Relaxed structures: CdZn3S2Te2

In CdZn3S2Te2, one Te atom in 8 was replaced by As, Se or I. All runs used one cell of 32 atoms, in which the atoms and the lattice relaxed.

CdZn3S2Te2 (P-4m2), relaxed in HISS:
{"group": "P-4m2", "cell": {"a": 4.139, "c": 11.7}, "sites": [["Cd", "1d", 0, 0, 0.5], ["S", "2g", 0, 0.5, 0.1029], ["Te", "2g", 0, 0.5, 0.657], ["Zn", "1a", 0, 0, 0], ["Zn", "2f", 0.5, 0.5, 0.2077]]}

CdZn3S2Te2 (P-4m2), relaxed in HSE06:
{"group": "P-4m2", "cell": {"a": 4.165, "c": 11.765}, "sites": [["Cd", "1d", 0, 0, 0.5], ["S", "2g", 0, 0.5, 0.103], ["Te", "2g", 0, 0.5, 0.6568], ["Zn", "1a", 0, 0, 0], ["Zn", "2f", 0.5, 0.5, 0.2078]]}

As substituting for Te in CdZn3S2Te2 (P-4m2), 1 in 8, relaxed in r2SCAN:
32
Lattice="0 8.2207 0 -8.1492 0 0 4.0746 4.1103 11.8138" pbc="T T T"
Zn -4.076 4.11 0.034
Zn 0.001 4.11 0.034
Zn -4.078 8.221 0.009
Zn 0.004 8.221 0.009
S -4.083 2.046 1.23
S 0.008 2.046 1.23
S -4.083 6.175 1.23
S 0.008 6.175 1.23
Zn -2.037 2.038 2.441
Zn -2.037 6.182 2.441
Zn -6.112 1.943 2.542
Zn -6.112 6.278 2.542
Te -6.112 4.11 4.035
Te -2.037 4.11 4.034
As -6.112 8.221 3.96
Te -2.037 8.221 4.087
Cd -4.292 8.221 5.805
Cd 0.217 8.221 5.805
Cd -4.083 4.11 5.926
Cd 0.009 4.11 5.926
Te -4.076 6.203 7.744
Te 0.002 6.203 7.744
Te -4.076 10.239 7.744
Te 0.002 10.239 7.744
Zn -2.037 6.182 9.368
Zn 2.037 6.163 9.372
Zn -2.037 10.259 9.368
Zn 2.037 10.279 9.372
S -2.037 4.11 10.575
S 2.037 4.11 10.593
S -2.037 8.221 10.611
S 2.037 8.221 10.608

As substituting for Te in CdZn3S2Te2 (P-4m2), 1 in 8, relaxed in PBEsol:
32
Lattice="0 8.1504 0 -8.0817 0 0 4.0408 4.0752 11.7384" pbc="T T T"
Zn -4.04 4.075 0.032
Zn -0.001 4.075 0.032
Zn -4.045 8.15 0.009
Zn 0.004 8.15 0.009
S -4.049 2.029 1.227
S 0.008 2.029 1.227
S -4.049 6.121 1.227
S 0.008 6.121 1.227
Zn -2.02 2.018 2.433
Zn -2.02 6.132 2.433
Zn -6.061 1.935 2.524
Zn -6.061 6.215 2.524
As -6.061 8.15 3.935
Te -6.061 4.075 4.017
Te -2.02 4.075 4.015
Te -2.02 8.15 4.075
Cd -4.259 8.15 5.768
Cd 0.218 8.15 5.768
Cd -4.048 4.075 5.888
Cd 0.007 4.075 5.888
Te -4.042 6.152 7.688
Te 0.001 6.152 7.688
Te -4.042 10.148 7.688
Te 0.001 10.148 7.688
Zn -2.02 6.13 9.306
Zn 2.02 6.109 9.308
Zn -2.02 10.171 9.306
Zn 2.02 10.192 9.308
S -2.02 4.075 10.504
S 2.02 4.075 10.522
S -2.02 8.15 10.541
S 2.02 8.15 10.534

As substituting for Te in CdZn3S2Te2 (P-4m2), 1 in 8, relaxed in HSE06:
32
Lattice="0 8.2428 0 -8.1912 0 0 4.0956 4.1214 11.894" pbc="T T T"
Zn -4.098 4.121 0.029
Zn 0.003 4.121 0.029
Zn -8.188 8.243 0.006
Zn -4.099 8.243 0.006
S -4.102 2.052 1.247
S 0.007 2.052 1.247
S -4.102 6.191 1.247
S 0.007 6.191 1.247
Zn -2.048 2.052 2.471
Zn -2.048 6.191 2.471
Zn -6.143 1.956 2.566
Zn -6.143 6.287 2.566
As -6.143 8.243 4.016
Te -6.143 4.121 4.085
Te -2.048 4.121 4.083
Te -2.048 8.243 4.127
Cd -4.299 8.243 5.861
Cd 0.203 8.243 5.861
Cd -4.103 4.121 5.961
Cd 0.007 4.121 5.961
Te -4.098 6.214 7.782
Te 0.003 6.214 7.782
Te -4.098 10.272 7.782
Te 0.003 10.272 7.782
Zn -2.048 6.198 9.412
Zn 2.048 6.18 9.418
Zn -2.048 10.287 9.412
Zn 2.048 10.306 9.418
S -2.048 4.121 10.639
S 2.048 4.121 10.656
S -2.048 8.243 10.671
S 2.048 8.243 10.671

Se substituting for Te in CdZn3S2Te2 (P-4m2), 1 in 8, relaxed in r2SCAN:
32
Lattice="0 8.2481 0 -8.2592 0 0 4.1296 4.124 11.659" pbc="T T T"
Zn -8.242 4.124 0.038
Zn -4.147 4.124 0.038
S -4.149 2.042 1.222
S 0.019 2.042 1.222
S -4.149 6.206 1.222
S 0.019 6.206 1.222
Zn -2.065 2.051 2.406
Zn -2.065 6.197 2.406
Zn -6.194 1.987 2.487
Zn -6.194 6.261 2.487
Se -6.194 8.248 3.939
Te -6.194 4.124 3.996
Te -2.065 4.124 3.98
Te -2.065 8.248 4.003
Cd -4.239 8.248 5.728
Cd 0.11 8.248 5.728
Cd -4.124 4.124 5.843
Cd -0.006 4.124 5.843
Te -4.147 6.22 7.65
Te 0.018 6.22 7.65
Te -4.147 10.276 7.65
Te 0.018 10.276 7.65
Zn -2.065 6.208 9.216
Zn -2.065 10.288 9.216
Zn 2.065 6.191 9.262
Zn 2.065 10.305 9.262
S -2.065 4.124 10.422
S 2.065 4.124 10.471
S -2.065 8.248 10.473
S 2.065 8.248 10.51
Zn -4.116 4.124 11.651
Zn -0.014 4.124 11.651

Se substituting for Te in CdZn3S2Te2 (P-4m2), 1 in 8, relaxed in PBEsol:
32
Lattice="0 8.1827 0 -8.1936 0 0 4.0968 4.0914 11.5751" pbc="T T T"
Zn -8.176 4.091 0.037
Zn -4.114 4.091 0.037
S -4.116 2.027 1.216
S 0.019 2.027 1.216
S -4.116 6.156 1.216
S 0.019 6.156 1.216
Zn -2.048 2.035 2.392
Zn -2.048 6.148 2.392
Zn -6.145 1.973 2.472
Zn -6.145 6.21 2.472
Se -6.145 8.183 3.918
Te -6.145 4.091 3.974
Te -2.048 4.091 3.96
Te -2.048 8.183 3.98
Cd -4.206 8.183 5.686
Cd 0.109 8.183 5.686
Cd -4.092 4.091 5.803
Cd -0.005 4.091 5.803
Te -4.116 6.173 7.589
Te 0.019 6.173 7.589
Te -4.116 10.192 7.589
Te 0.019 10.192 7.589
Zn -2.048 6.16 9.146
Zn -2.048 10.206 9.146
Zn 2.048 6.142 9.193
Zn 2.048 10.223 9.193
S -2.048 4.091 10.341
S 2.048 4.091 10.393
S -2.048 8.183 10.394
S 2.048 8.183 10.431
Zn -4.083 4.091 11.567
Zn -0.014 4.091 11.567

Se substituting for Te in CdZn3S2Te2 (P-4m2), 1 in 8, relaxed in HISS:
32
Lattice="0 8.2292 0 -8.2401 0 0 4.1201 4.1146 11.658" pbc="T T T"
Zn -8.221 4.115 0.037
Zn -4.139 4.115 0.037
S -4.139 2.038 1.23
S 0.019 2.038 1.23
S -4.139 6.191 1.23
S 0.019 6.191 1.23
Zn -2.06 2.049 2.419
Zn -2.06 6.18 2.419
Zn -6.18 1.98 2.503
Zn -6.18 6.249 2.503
Te -6.18 4.115 4.011
Te -2.06 4.115 3.999
Se -6.18 8.229 3.963
Te -2.06 8.229 4.012
Cd -4.222 8.229 5.727
Cd 0.102 8.229 5.727
Cd -4.117 4.115 5.844
Cd -0.003 4.115 5.844
Te -4.138 6.206 7.633
Te 0.018 6.206 7.633
Te -4.138 10.252 7.633
Te 0.018 10.252 7.633
Zn -2.06 6.193 9.201
Zn 2.06 6.178 9.247
Zn -2.06 10.265 9.201
Zn 2.06 10.28 9.247
S -2.06 4.115 10.414
S 2.06 4.115 10.46
S -2.06 8.229 10.461
S 2.06 8.229 10.5
Zn -4.107 4.115 11.651
Zn -0.013 4.115 11.651

Se substituting for Te in CdZn3S2Te2 (P-4m2), 1 in 8, relaxed in HSE06:
32
Lattice="0 8.2823 0 -8.293 0 0 4.1465 4.1411 11.7229" pbc="T T T"
Zn -8.274 4.141 0.037
Zn -4.166 4.141 0.037
S -4.166 2.051 1.238
S 0.02 2.051 1.238
S -4.166 6.231 1.238
S 0.02 6.231 1.238
Zn -2.073 2.063 2.434
Zn -2.073 6.22 2.434
Zn -6.22 1.994 2.519
Zn -6.22 6.289 2.519
Te -6.22 4.141 4.035
Te -2.073 4.141 4.023
Se -6.22 8.282 3.988
Te -2.073 8.282 4.035
Cd -4.248 8.282 5.76
Cd 0.101 8.282 5.76
Cd -4.144 4.141 5.876
Cd -0.003 4.141 5.876
Te -4.165 6.246 7.674
Te 0.018 6.246 7.674
Te -4.165 10.319 7.674
Te 0.018 10.319 7.674
Zn -2.073 6.233 9.25
Zn 2.073 6.218 9.296
Zn -2.073 10.332 9.25
Zn 2.073 10.346 9.296
S -2.073 4.141 10.472
S 2.073 4.141 10.518
S -2.073 8.282 10.519
S 2.073 8.282 10.558
Zn -4.134 4.141 11.716
Zn -0.013 4.141 11.716

I substituting for Te in CdZn3S2Te2 (P-4m2), 1 in 8, relaxed in r2SCAN:
32
Lattice="0 8.3338 0 -8.2908 0 0 4.1454 4.1669 11.8678" pbc="T T T"
S -4.135 2.083 1.199
S -0.011 2.083 1.199
S -4.135 6.251 1.199
S -0.011 6.251 1.199
Zn -6.218 2.223 2.302
Zn -6.218 6.111 2.302
Zn -2.073 2.103 2.441
Zn -2.073 6.231 2.441
I -6.218 8.334 4.019
Te -2.073 8.334 4.037
Te -6.218 4.167 4.062
Te -2.073 4.167 4.051
Cd -4.126 4.167 5.937
Cd -0.019 4.167 5.937
Cd -3.994 8.334 6.062
Cd -0.152 8.334 6.062
Te -4.15 6.219 7.836
Te 0.004 6.219 7.836
Te -4.15 10.449 7.836
Te 0.004 10.449 7.836
Zn -2.073 6.242 9.451
Zn 2.073 6.25 9.451
Zn -2.073 10.425 9.451
Zn 2.073 10.418 9.451
S 2.073 8.334 10.647
S -2.073 4.167 10.669
S 2.073 4.167 10.662
S -2.073 8.334 10.65
Zn -4.152 8.334 11.844
Zn 0.007 8.334 11.844
Zn -4.146 4.167 11.855
Zn 0 4.167 11.855

I substituting for Te in CdZn3S2Te2 (P-4m2), 1 in 8, relaxed in PBEsol:
32
Lattice="0 8.2687 0 -8.2164 0 0 4.1082 4.1344 11.7743" pbc="T T T"
S -4.099 2.065 1.193
S -0.009 2.065 1.193
S -4.099 6.204 1.193
S -0.009 6.204 1.193
Zn -6.162 2.192 2.305
Zn -6.162 6.076 2.305
Zn -2.054 2.086 2.424
Zn -2.054 6.182 2.424
Te -6.162 4.134 4.042
Te -2.054 4.134 4.021
I -6.162 8.269 4.005
Te -2.054 8.269 4.006
Cd -4.087 4.134 5.89
Cd -0.022 4.134 5.89
Cd -3.96 8.269 6.01
Cd -0.148 8.269 6.01
Te -4.115 6.169 7.765
Te 0.007 6.169 7.765
Te -4.115 10.368 7.765
Te 0.007 10.368 7.765
Zn -2.054 6.195 9.366
Zn 2.054 6.202 9.378
Zn -2.054 10.342 9.366
Zn 2.054 10.335 9.378
S -2.054 4.134 10.572
S 2.054 4.134 10.572
S -2.054 8.269 10.557
S 2.054 8.269 10.562
Zn -4.107 4.134 11.759
Zn -0.001 4.134 11.759
Zn -4.111 8.269 11.753
Zn 0.003 8.269 11.753

I substituting for Te in CdZn3S2Te2 (P-4m2), 1 in 8, relaxed in HSE06:
32
Lattice="0 8.3543 0 -8.3373 0 0 4.1686 4.1771 11.9308" pbc="T T T"
S -4.155 2.089 1.218
S -0.013 2.089 1.218
S -4.155 6.265 1.218
S -0.013 6.265 1.218
Zn -6.253 2.225 2.325
Zn -6.253 6.129 2.325
Zn -2.084 2.107 2.474
Zn -2.084 6.248 2.474
Te -6.253 4.177 4.097
Te -2.084 4.177 4.097
I -6.253 8.354 4.069
Te -2.084 8.354 4.088
Cd -4.156 4.177 5.96
Cd -0.013 4.177 5.96
Cd -4.02 8.354 6.097
Cd -0.149 8.354 6.097
Te -4.171 6.229 7.861
Te 0.002 6.229 7.861
Te -4.171 10.479 7.861
Te 0.002 10.479 7.861
Zn -2.084 6.257 9.482
Zn 2.084 6.263 9.475
Zn 2.084 10.445 9.475
Zn -2.084 10.452 9.482
S -2.084 4.177 10.719
S 2.084 4.177 10.707
S -2.084 8.354 10.699
S 2.084 8.354 10.689
Zn -4.171 4.177 11.918
Zn 0.002 4.177 11.918
Zn 0.01 8.354 11.906
Zn 4.159 8.354 11.906
